Relaxed structures: ScTe

A uniaxial stress strained ScTe along [1-100]. Positive strain is tensile. The atoms and the rest of the lattice relaxed, so that the only stress is the imposed one.

ScTe (P63/mmc), -2% uniaxial strain along [1-100], relaxed in r2SCAN (our DFT code):
{"group": "Cmcm", "cell": {"a": 4.143, "b": 7.021, "c": 6.99}, "sites": [["Sc", "4a", 0, 0, 0], ["Te", "4c", 0, 0.3356, 0.25]]}

ScTe (P63/mmc), -2% uniaxial strain along [1-100], relaxed in PBEsol (our DFT code):
{"group": "Cmcm", "cell": {"a": 4.051, "b": 6.86, "c": 7.007}, "sites": [["Sc", "4a", 0, 0, 0], ["Te", "4c", 0, 0.336, 0.25]]}

ScTe (P63/mmc), -2% uniaxial strain along [1-100], relaxed in HISS (our DFT code):
{"group": "Cmcm", "cell": {"a": 4.175, "b": 7.07, "c": 6.817}, "sites": [["Sc", "4a", 0, 0, 0], ["Te", "4c", 0, 0.3356, 0.25]]}

ScTe (P63/mmc), -2% uniaxial strain along [1-100], relaxed in HSE06 (our DFT code):
{"group": "Cmcm", "cell": {"a": 4.153, "b": 7.032, "c": 6.882}, "sites": [["Sc", "4a", 0, 0, 0], ["Te", "4c", 0, 0.3357, 0.25]]}

ScTe (P63/mmc), -2% uniaxial strain along [1-100], relaxed in LDA (CP2K):
{"group": "Cmcm", "cell": {"a": 4.025, "b": 6.822, "c": 6.934}, "sites": [["Sc", "4a", 0, 0, 0], ["Te", "4c", 0, 0.3359, 0.25]]}

ScTe (P63/mmc), -1% uniaxial strain along [1-100], relaxed in r2SCAN (our DFT code):
{"group": "Cmcm", "cell": {"a": 4.139, "b": 7.093, "c": 6.958}, "sites": [["Sc", "4a", 0, 0, 0], ["Te", "4c", 0, 0.3344, 0.25]]}

ScTe (P63/mmc), -1% uniaxial strain along [1-100], relaxed in PBEsol (our DFT code):
{"group": "Cmcm", "cell": {"a": 4.046, "b": 6.93, "c": 6.973}, "sites": [["Sc", "4a", 0, 0, 0], ["Te", "4c", 0, 0.3346, 0.25]]}

ScTe (P63/mmc), -1% uniaxial strain along [1-100], relaxed in HISS (our DFT code):
{"group": "Cmcm", "cell": {"a": 4.17, "b": 7.142, "c": 6.788}, "sites": [["Sc", "4a", 0, 0, 0], ["Te", "4c", 0, 0.3344, 0.25]]}

ScTe (P63/mmc), -1% uniaxial strain along [1-100], relaxed in HSE06 (our DFT code):
{"group": "Cmcm", "cell": {"a": 4.148, "b": 7.104, "c": 6.851}, "sites": [["Sc", "4a", 0, 0, 0], ["Te", "4c", 0, 0.3345, 0.25]]}

ScTe (P63/mmc), -1% uniaxial strain along [1-100], relaxed in LDA (CP2K):
{"group": "Cmcm", "cell": {"a": 4.022, "b": 6.892, "c": 6.898}, "sites": [["Sc", "4a", 0, 0, 0], ["Te", "4c", 0, 0.3346, 0.25]]}

ScTe (P63/mmc), +1% uniaxial strain along [1-100], relaxed in r2SCAN (our DFT code):
{"group": "Cmcm", "cell": {"a": 4.136, "b": 7.236, "c": 6.887}, "sites": [["Sc", "4a", 0, 0, 0], ["Te", "4c", 0, 0.3323, 0.25]]}

ScTe (P63/mmc), +1% uniaxial strain along [1-100], relaxed in PBEsol (our DFT code):
{"group": "Cmcm", "cell": {"a": 4.036, "b": 7.07, "c": 6.91}, "sites": [["Sc", "4a", 0, 0, 0], ["Te", "4c", 0, 0.3321, 0.25]]}

ScTe (P63/mmc), +1% uniaxial strain along [1-100], relaxed in HISS (our DFT code):
{"group": "Cmcm", "cell": {"a": 4.162, "b": 7.287, "c": 6.732}, "sites": [["Sc", "4a", 0, 0, 0], ["Te", "4c", 0, 0.3323, 0.25]]}

ScTe (P63/mmc), +1% uniaxial strain along [1-100], relaxed in HSE06 (our DFT code):
{"group": "Cmcm", "cell": {"a": 4.137, "b": 7.247, "c": 6.794}, "sites": [["Sc", "4a", 0, 0, 0], ["Te", "4c", 0, 0.3322, 0.25]]}

ScTe (P63/mmc), +1% uniaxial strain along [1-100], relaxed in LDA (CP2K):
{"group": "Cmcm", "cell": {"a": 4.017, "b": 7.031, "c": 6.826}, "sites": [["Sc", "4a", 0, 0, 0], ["Te", "4c", 0, 0.3321, 0.25]]}

ScTe (P63/mmc), +2% uniaxial strain along [1-100], relaxed in r2SCAN (our DFT code):
{"group": "Cmcm", "cell": {"a": 4.138, "b": 7.308, "c": 6.846}, "sites": [["Sc", "4a", 0, 0, 0], ["Te", "4c", 0, 0.3314, 0.25]]}

ScTe (P63/mmc), +2% uniaxial strain along [1-100], relaxed in PBEsol (our DFT code):
{"group": "Cmcm", "cell": {"a": 4.032, "b": 7.14, "c": 6.879}, "sites": [["Sc", "4a", 0, 0, 0], ["Te", "4c", 0, 0.3309, 0.25]]}

ScTe (P63/mmc), +2% uniaxial strain along [1-100], relaxed in HISS (our DFT code):
{"group": "Cmcm", "cell": {"a": 4.157, "b": 7.359, "c": 6.706}, "sites": [["Sc", "4a", 0, 0, 0], ["Te", "4c", 0, 0.3314, 0.25]]}

ScTe (P63/mmc), +2% uniaxial strain along [1-100], relaxed in HSE06 (our DFT code):
{"group": "Cmcm", "cell": {"a": 4.132, "b": 7.319, "c": 6.767}, "sites": [["Sc", "4a", 0, 0, 0], ["Te", "4c", 0, 0.3312, 0.25]]}

ScTe (P63/mmc), +2% uniaxial strain along [1-100], relaxed in LDA (CP2K):
{"group": "Cmcm", "cell": {"a": 4.015, "b": 7.101, "c": 6.79}, "sites": [["Sc", "4a", 0, 0, 0], ["Te", "4c", 0, 0.331, 0.25]]}

ScTe (P63/mmc), +2% uniaxial strain along [1-100], other dimensions held, relaxed in r2SCAN (our DFT code):
{"group": "Cmcm", "cell": {"a": 4.136, "b": 7.308, "c": 6.924}, "sites": [["Sc", "4a", 0, 0, 0], ["Te", "4c", 0, 0.3315, 0.25]]}

ScTe (P63/mmc), +2% uniaxial strain along [1-100], other dimensions held, relaxed in PBEsol (our DFT code):
{"group": "Cmcm", "cell": {"a": 4.042, "b": 7.14, "c": 6.941}, "sites": [["Sc", "4a", 0, 0, 0], ["Te", "4c", 0, 0.3312, 0.25]]}

ScTe (P63/mmc), +2% uniaxial strain along [1-100], other dimensions held, relaxed in HISS (our DFT code):
{"group": "Cmcm", "cell": {"a": 4.165, "b": 7.359, "c": 6.76}, "sites": [["Sc", "4a", 0, 0, 0], ["Te", "4c", 0, 0.3316, 0.25]]}

ScTe (P63/mmc), +2% uniaxial strain along [1-100], other dimensions held, relaxed in HSE06 (our DFT code):
{"group": "Cmcm", "cell": {"a": 4.143, "b": 7.319, "c": 6.822}, "sites": [["Sc", "4a", 0, 0, 0], ["Te", "4c", 0, 0.3315, 0.25]]}

ScTe (P63/mmc), +2% uniaxial strain along [1-100], other dimensions held, relaxed in LDA (CP2K):
{"group": "Cmcm", "cell": {"a": 4.019, "b": 7.101, "c": 6.862}, "sites": [["Sc", "4a", 0, 0, 0], ["Te", "4c", 0, 0.3312, 0.25]]}
